Relaxed structures: PtSSe

Sheets with different numbers of (100) layers were taken from layered PtSSe, stacked as in the bulk. Indices refer to the conventional cell of the ordered crystal (C2/m). On the hexagonal axes of the simpler crystal in which S and Se aren't told apart, (100) is of the type {0001}. Each sheet stands free in vacuum, and its atoms and in-plane lattice relaxed.

PtSSe (C2/m), relaxed in HSE06+D3 (VASP):
{"group": "C2/m", "cell": {"a": 21.736, "b": 3.62, "c": 6.264, "beta": 106.33}, "sites": [["Pt", "2a", 0, 0, 0], ["Pt", "2d", 0, 0.5, 0.5], ["Pt", "4i", 0.249, 0, 0.2419], ["S", "4i", 0.0546, 0, 0.7217], ["S", "4i", 0.1918, 0.5, 0.0242], ["Se", "4i", 0.0649, 0.5, 0.2284], ["Se", "4i", 0.1885, 0, 0.5255]]}

PtSSe (C2/m), relaxed in rVV10 (our DFT code):
{"group": "C2/m", "cell": {"a": 21.646, "b": 3.718, "c": 6.436, "beta": 106.91}, "sites": [["Pt", "2a", 0, 0, 0], ["Pt", "2d", 0, 0.5, 0.5], ["Pt", "4i", 0.249, 0, 0.2414], ["S", "4i", 0.0566, 0, 0.7242], ["S", "4i", 0.1895, 0.5, 0.0216], ["Se", "4i", 0.0675, 0.5, 0.2308], ["Se", "4i", 0.1863, 0, 0.5231]]}

A sheet of PtSSe (C2/m), 1 layer, relaxed in HSE06+D3 (VASP):
6
Lattice="6.2118 0.0001 0 -0.0001 3.5865 0 0 0 15.7931" pbc="T T F"
Se 5.186 1.793 6.514
S 2.062 0 6.733
Pt 0 0 7.897
Pt 3.106 1.793 7.897
S 4.15 0 9.06
Se 1.026 1.793 9.28

A sheet of PtSSe (C2/m), 1 layer, relaxed in rVV10 (our DFT code):
6
Lattice="6.3517 0.0001 0 -0.0001 3.6666 0 0 0 15.7931" pbc="T T F"
Se 5.303 1.833 6.467
S 2.105 0 6.703
Pt 0 0 7.897
Pt 3.176 1.833 7.897
S 4.247 0 9.091
Se 1.048 1.833 9.326

A sheet of PtSSe (C2/m), 1 layer, relaxed in r2SCAN+D3(BJ) (our DFT code):
6
Lattice="6.2344 0.0001 0 -0.0001 3.5995 0 0 0 15.7931" pbc="T T F"
Se 5.204 1.8 6.499
S 2.067 0 6.718
Pt 0 0 7.897
Pt 3.117 1.8 7.897
S 4.167 0 9.076
Se 1.03 1.8 9.294

A sheet of PtSSe (C2/m), 2 layers, relaxed in HSE06+D3 (VASP):
12
Lattice="6.2343 0.0001 0 -0.0001 3.6005 0 0 0 20.8882" pbc="T T F"
Se 5.198 1.8 6.415
S 2.066 3.6 6.64
Pt 3.114 1.8 7.799
Pt 6.227 3.6 7.795
S 4.163 3.6 8.947
Se 1.022 1.8 9.156
Se 2.132 3.6 11.872
S 5.231 1.8 11.952
Pt 3.205 1.8 13.182
Pt 0.003 3.6 13.155
S 4.209 3.6 14.398
Se 1.076 1.8 14.481

A sheet of PtSSe (C2/m), 2 layers, relaxed in rVV10 (our DFT code):
12
Lattice="6.3904 0.0001 0 -0.0001 3.6892 0 0 0 20.8882" pbc="T T F"
Se 5.328 1.844 6.413
S 2.114 3.689 6.657
Pt 3.192 1.844 7.847
Pt 6.381 3.689 7.841
S 4.271 3.689 9.024
Se 1.045 1.844 9.242
Se 2.186 3.689 11.791
S 5.361 1.844 11.87
Pt 3.288 1.844 13.137
Pt 0.002 3.689 13.107
S 4.317 3.689 14.39
Se 1.105 1.844 14.474

A sheet of PtSSe (C2/m), 2 layers, relaxed in r2SCAN+D3(BJ) (our DFT code):
12
Lattice="6.2607 0.0001 0 -0.0001 3.614 0 0 0 20.8882" pbc="T T F"
Se 5.22 1.806 6.408
S 2.074 3.613 6.633
Pt 3.128 1.806 7.81
Pt 6.254 3.613 7.804
S 4.184 3.613 8.973
Se 1.027 1.806 9.178
Se 2.14 3.613 11.85
S 5.251 1.806 11.927
Pt 0.002 3.613 13.144
Pt 3.218 1.806 13.173
S 4.228 3.613 14.405
Se 1.081 1.806 14.487

A sheet of PtSSe (C2/m), 3 layers, relaxed in HSE06+D3 (VASP):
18
Lattice="6.2404 0.0001 0 -0.0001 3.6045 0 0 0 26.1374" pbc="T T F"
Se 5.206 1.801 6.334
S 2.071 3.603 6.558
Pt 3.12 1.801 7.715
Pt 6.236 3.603 7.711
S 4.17 3.603 8.861
Se 1.026 1.801 9.07
S 5.227 1.801 11.848
Se 2.133 3.603 11.775
Pt 6.237 3.603 13.05
Pt 3.204 1.801 13.088
S 4.214 3.603 14.289
Se 1.067 1.801 14.363
Se 2.174 3.603 17.068
S 5.271 1.801 17.277
Pt 3.204 1.801 18.426
Pt 0.081 3.603 18.422
S 1.13 1.801 19.58
Se 4.235 3.603 19.803

A sheet of PtSSe (C2/m), 3 layers, relaxed in rVV10 (our DFT code):
18
Lattice="6.4021 0.0001 0 -0.0001 3.6973 0 0 0 26.1374" pbc="T T F"
Se 5.343 1.847 6.396
S 2.123 3.696 6.639
Pt 3.203 1.847 7.827
Pt 6.398 3.696 7.821
S 4.284 3.696 9
Se 1.052 1.847 9.218
Se 2.189 3.696 11.738
S 5.36 1.847 11.807
Pt 6.395 3.696 13.048
Pt 3.29 1.847 13.089
S 4.326 3.696 14.33
Se 1.094 1.847 14.4
Se 2.231 3.696 16.92
S 5.402 1.847 17.138
Pt 3.288 1.847 18.317
Pt 0.08 3.696 18.311
S 1.16 1.847 19.498
Se 4.342 3.696 19.741

A sheet of PtSSe (C2/m), 3 layers, relaxed in r2SCAN+D3(BJ) (our DFT code):
18
Lattice="6.2688 0.0001 0 -0.0001 3.619 0 0 0 26.1374" pbc="T T F"
Se 5.227 1.808 6.362
S 2.077 3.618 6.587
Pt 3.133 1.808 7.761
Pt 6.262 3.618 7.755
S 4.19 3.618 8.921
Se 1.028 1.808 9.125
S 5.247 1.808 11.83
Se 2.144 3.618 11.762
Pt 6.265 3.618 13.048
Pt 3.219 1.808 13.09
S 4.237 3.618 14.308
Se 1.071 1.808 14.375
Se 2.187 3.618 17.012
S 5.294 1.808 17.217
Pt 3.222 1.808 18.382
Pt 0.082 3.618 18.376
S 1.138 1.808 19.551
Se 4.257 3.618 19.776

A sheet of PtSSe (C2/m), 4 layers, relaxed in HSE06+D3 (VASP):
24
Lattice="6.2468 0.0001 0 -0.0001 3.6085 0 0 0 31.2326" pbc="T T F"
Se 5.208 1.803 6.293
S 2.069 3.607 6.516
Pt 3.119 1.803 7.672
Pt 6.239 3.607 7.668
S 4.17 3.607 8.815
Se 1.024 1.803 9.023
Se 2.136 3.607 11.709
S 5.232 1.803 11.782
Pt 3.208 1.803 13.02
Pt 6.243 3.607 12.981
S 4.219 3.607 14.218
Se 1.069 1.802 14.291
Se 2.172 3.606 16.949
S 5.275 1.802 17.163
Pt 3.203 1.802 18.308
Pt 0.08 3.606 18.308
S 1.131 1.802 19.455
Se 4.235 3.606 19.668
Se 5.341 1.802 22.35
S 2.199 3.607 22.43
Pt 3.207 1.802 23.627
Pt 0.169 3.607 23.655
S 1.175 1.802 24.866
Se 4.283 3.607 24.949

A sheet of PtSSe (C2/m), 4 layers, relaxed in rVV10 (our DFT code):
24
Lattice="6.411 0.0001 0 -0.0001 3.7031 0 0 0 31.2326" pbc="T T F"
Se 5.356 1.849 6.388
S 2.13 3.701 6.631
Pt 3.212 1.849 7.815
Pt 0 3.701 7.81
S 4.294 3.701 8.986
Se 1.058 1.849 9.204
Se 2.197 3.701 11.717
S 5.372 1.85 11.786
Pt 6.409 3.701 13.025
Pt 3.3 1.849 13.066
S 4.336 3.701 14.304
Se 1.101 1.849 14.372
Se 2.226 3.701 16.859
S 5.406 1.85 17.086
Pt 3.283 1.85 18.263
Pt 0.077 3.701 18.264
S 1.16 1.85 19.442
Se 4.339 3.701 19.669
Se 5.472 1.85 22.175
S 2.246 3.702 22.253
Pt 3.28 1.85 23.484
Pt 0.167 3.702 23.513
S 1.199 1.85 24.761
Se 4.386 3.702 24.844

A sheet of PtSSe (C2/m), 4 layers, relaxed in r2SCAN+D3(BJ) (our DFT code):
24
Lattice="6.2766 0.0001 0 0 3.6235 0 0 0 31.2326" pbc="T T F"
Se 5.233 1.81 6.344
S 2.079 3.622 6.568
Pt 3.136 1.81 7.74
Pt 6.269 3.622 7.734
S 4.195 3.622 8.897
Se 1.029 1.81 9.101
Se 2.145 3.622 11.718
S 5.251 1.81 11.784
Pt 3.22 1.81 13.042
Pt 6.27 3.622 12.999
Se 1.069 1.81 14.323
S 4.24 3.622 14.257
Se 2.184 3.622 16.915
S 5.3 1.81 17.126
Pt 3.221 1.81 18.288
Pt 0.082 3.622 18.288
S 1.141 1.81 19.451
Se 4.256 3.622 19.661
Se 5.367 1.809 22.272
S 2.208 3.621 22.347
Pt 3.223 1.809 23.559
Pt 0.17 3.621 23.588
S 1.183 1.809 24.816
Se 4.304 3.621 24.896
